Relaxed structures: PbF2

In PbF2, one Pb atom in 8 was replaced by Sb or Ba. All runs used one cell of 24 atoms, in which the atoms and the lattice relaxed.

Sb substituting for Pb in PbF2 (Fm-3m), 1 in 8, spin-polarized, relaxed in r2SCAN (VASP):
{"group": "I4mm", "cell": {"a": 8.458, "c": 11.88}, "sites": [["F", "8d", 0, 0.2454, 0.3733], ["F", "8d", 0, 0.2517, 0.8865], ["F", "8d", 0, 0.2526, 0.6241], ["F", "8d", 0, 0.2631, 0.1344], ["Pb", "2a", 0, 0, 0.502], ["Pb", "4b", 0, 0.5, 0.0077], ["Pb", "8c", 0.2399, 0.2399, 0.2434], ["Sb", "2a", 0, 0, 0.9274]]}

Sb substituting for Pb in PbF2 (Fm-3m), 1 in 8, spin-polarized, relaxed in PBEsol (GPAW):
{"group": "I4mm", "cell": {"a": 8.416, "c": 11.842}, "sites": [["F", "8d", 0, 0.2443, 0.3726], ["F", "8d", 0, 0.2531, 0.8868], ["F", "8d", 0, 0.2533, 0.6234], ["F", "8d", 0, 0.2621, 0.1345], ["Pb", "2a", 0, 0, 0.5014], ["Pb", "4b", 0, 0.5, 0.0092], ["Pb", "8c", 0.2394, 0.2394, 0.2437], ["Sb", "2a", 0, 0, 0.9276]]}

Ba substituting for Pb in PbF2 (Fm-3m), 1 in 8, relaxed in r2SCAN (VASP):
{"group": "Fm-3m", "cell": {"a": 11.903}, "sites": [["Ba", "4a", 0, 0, 0], ["F", "32f", 0.1245, 0.1245, 0.3755], ["F", "32f", 0.1281, 0.1281, 0.1281], ["Pb", "4b", 0, 0, 0.5], ["Pb", "24d", 0, 0.25, 0.25]]}

Ba substituting for Pb in PbF2 (Fm-3m), 1 in 8, relaxed in PBEsol (GPAW):
{"group": "Fm-3m", "cell": {"a": 11.848}, "sites": [["Ba", "4a", 0, 0, 0], ["F", "32f", 0.1245, 0.1245, 0.3755], ["F", "32f", 0.1282, 0.1282, 0.1282], ["Pb", "4b", 0, 0, 0.5], ["Pb", "24d", 0, 0.25, 0.25]]}
